Relaxed structures: Si3N4

In Si3N4, one N atom in 16 (site 2 of 4) was replaced by C, O or S. All runs used one cell of 28 atoms, in which the atoms and the lattice relaxed.

C substituting for N (site 2 of 4) in Si3N4 (P31c), 1 in 16, spin-polarized, relaxed in PBE (Quantum ESPRESSO):
{"group": "P3", "cell": {"a": 7.903, "c": 5.6}, "sites": [["C", "1a", 0, 0, 0.0077], ["N", "1a", 0, 0, 0.5098], ["N", "1b", "1/3", "2/3", 0.3679], ["N", "1c", "2/3", "1/3", 0.8594], ["N", "3d", 0.0074, 0.3229, 0.267], ["N", "3d", 0.051, 0.6525, 0.0299], ["N", "3d", 0.3229, 0.0047, 0.7623], ["N", "3d", 0.3881, 0.3422, 0.5307], ["Si", "3d", 0.0853, 0.5713, 0.3074], ["Si", "3d", 0.0917, 0.2623, 0.009], ["Si", "3d", 0.2561, 0.0871, 0.5102], ["Si", "3d", 0.5126, 0.4288, 0.8045]]}

O substituting for N (site 2 of 4) in Si3N4 (P31c), 1 in 16, relaxed in PBE (Quantum ESPRESSO):
{"group": "P3", "cell": {"a": 7.882, "c": 5.647}, "sites": [["N", "1a", 0, 0, 0.5118], ["N", "1b", "1/3", "2/3", 0.3628], ["N", "1c", "2/3", "1/3", 0.8573], ["N", "3d", 0.0066, 0.3189, 0.2676], ["N", "3d", 0.0489, 0.6509, 0.0301], ["N", "3d", 0.3199, 0.0049, 0.7631], ["N", "3d", 0.3888, 0.3434, 0.5304], ["O", "1a", 0, 0, 0.0114], ["Si", "3d", 0.0838, 0.5685, 0.3069], ["Si", "3d", 0.093, 0.2648, 0.0099], ["Si", "3d", 0.2526, 0.0871, 0.5113], ["Si", "3d", 0.5136, 0.4304, 0.8022]]}

S substituting for N (site 2 of 4) in Si3N4 (P31c), 1 in 16, spin-polarized, relaxed in PBE (Quantum ESPRESSO):
{"group": "P3", "cell": {"a": 8.014, "c": 5.638}, "sites": [["N", "1a", 0, 0, 0.4902], ["N", "1b", "1/3", "2/3", 0.6232], ["N", "1c", "2/3", "1/3", 0.1438], ["N", "3d", 0.0115, 0.6825, 0.7289], ["N", "3d", 0.0576, 0.411, 0.9702], ["N", "3d", 0.3299, 0.3254, 0.2442], ["N", "3d", 0.3839, 0.0467, 0.4687], ["S", "1a", 0, 0, 0.9903], ["Si", "3d", 0.0868, 0.5139, 0.6837], ["Si", "3d", 0.1036, 0.8066, 0.9954], ["Si", "3d", 0.2502, 0.1669, 0.4912], ["Si", "3d", 0.5108, 0.0859, 0.1992]]}
